Crystal record: CaMgCrInO6 (R3)

This crystal was modelled from Mg2MoInO6 (P1) by replacing 50% of the Mg by Ca in an ordered pattern, then replacing Mo by Cr.

The geometry is from r2SCAN (our DFT code, 500 eV cutoff) under symmetry constraints. Values from PBEsol (our DFT code) follow a separate relaxation.

Computing times, on virtual CPUs of a shared AMD EPYC server
Method | k-points | One run
r2SCAN (our DFT code) | 8×8×8 | 3.1 min on 1 CPU
PBEsol (our DFT code) | 8×8×8 | 2.2 min on 1 CPU
r2SCAN (our DFT code, second run) | 8×8×8 | 90 s on 1 CPU
HSE06 (VASP) | 4×4×4 | not given
PBEsol+DMFT (w2dynamics) | 8×8×8 | not given
One run is the wall time to compute the 10-atom cell from scratch, at fixed geometry with those k-points, plus any analysis of its bands, orbitals and charges, which differs between methods. DMFT's k-points and times are for primitive cells, which can have fewer atoms, and one run covers its bands and all the iterations of its loop.

Bulk CaMgCrInO6 was computed with parallel spins. At its relaxed geometry under PBEsol, the lower of two antiparallel starts ends about 25 meV per magnetic atom higher, and no other order was tried. A review of the runs doubts the band gap from r2SCAN (our DFT code) and r2SCAN (our DFT code, second run), as the run may have ended in a false, metastable or unconverged electronic or spin state.

Formation energy (eV/atom): r2SCAN gives −2.271, PBEsol gives −2.127
Spin moment per atom (μB): r2SCAN gives 0.10, PBEsol gives 0.10
Volume per atom (Å³): r2SCAN gives 11.29, PBEsol gives 11.23
Bulk modulus (GPa): PBEsol gives 137

It has no band gap in r2SCAN. The hybrid HSE06 in our DFT code has no result, as its electronic state failed the program's own checks. Dynamical mean-field theory (PBEsol+DMFT in w2dynamics; U = 5.7 eV and J = 0.7 eV on Cr d; a static U of 8 eV on O p) describes the paramagnet at 600 K. Such results depend on U and J, and some true Mott insulators stay metals. The paramagnet is a metal whose quasiparticles are damped, so its mass enhancement is rough. It has a mass enhancement of 2.3 and unscreened d moments of up to 1.1 μB.

At 0 K, r2SCAN finds it unstable, with imaginary vibration at the zone centre (down to 1070i cm⁻¹), though PBEsol finds no imaginary vibration at the zone centre.

The crystal is trigonal (R3). Its primitive cell in JSON:
{"lattice_angstrom": [[5.4, 0.04, -0.007], [2.6653, 4.6966, -0.0146], [2.6942, 1.5895, 4.4644]], "species": ["O", "O", "O", "O", "O", "O", "Ca", "Mg", "Cr", "In"], "fractional": [[0.0958, 0.4433, 0.8314], [0.1938, 0.956, 0.3216], [0.4271, 0.6432, 0.8314], [0.5261, 0.2101, 0.3216], [0.627, 0.1121, 0.8314], [0.9397, 0.5424, 0.3216], [0.0187, 0.035, 0.9251], [0.4947, 0.5109, 0.4972], [0.2847, 0.3009, 0.1273], [0.7846, 0.8008, 0.6275]]}